Computed properties of WSn3S7Te (P3m1)

WSn3S7Te was derived from WMo3S7Te (P3m1; itself made from MoS2 by substitution) by replacing Mo by Sn.

PBE+D3(BJ): plane-wave DFT (VASP), gave the structure

Computing times, on virtual CPUs of a shared server
Method | k-points | One run
PBE+D3(BJ) (VASP) | 12×12×2 | 3.4 min on 8 CPUs
r2SCAN (VASP) | 12×12×2 | 17 min on 4 CPUs
HSEsol (VASP) | 7×7×1 | 6.4 min on 12 CPUs
One run is the wall time to compute the 12-atom cell from scratch, at fixed geometry with those k-points, plus any analysis of its bands, orbitals and charges, which differs between methods.

A machine-learned potential finds that this structure, once disturbed, distorts and gains at least 133 meV per atom. The density of states is a broadened average over interpolated bands, and can be 20% or more from the value at the Fermi level itself. The formation energy's elemental references include the S8 molecule.

data_WSn3S7Te
_symmetry_space_group_name_H-M 'P3m1'
_symmetry_Int_Tables_number 156
_cell_length_a 3.458
_cell_length_b 3.458
_cell_length_c 25.137
_cell_angle_alpha 90
_cell_angle_beta 90
_cell_angle_gamma 120
loop_
_atom_site_label
_atom_site_fract_x
_atom_site_fract_y
_atom_site_fract_z
S1 0.3333 0.6667 0.312
S2 0 0 0.1998
S3 0.3333 0.6667 0.4417
S4 0 0 0.0822
S5 0.3333 0.6667 0.7919
S6 0 0 0.679
S7 0 0 0.5492
Sn1 0 0 0.377
Sn2 0.3333 0.6667 0.614
Sn3 0 0 0.855
Te1 0.3333 0.6667 0.9572
W1 0.3333 0.6667 0.1409

Property | PBE+D3(BJ)
Formation energy (eV/atom) | −0.301
Volume per atom (Å³) | 21.69
Density of states within 0.4 eV of E_F (states/eV per atom) | 0.21

It has no band gap in PBE+D3(BJ), and the states at the Fermi level are mainly Te p and S p.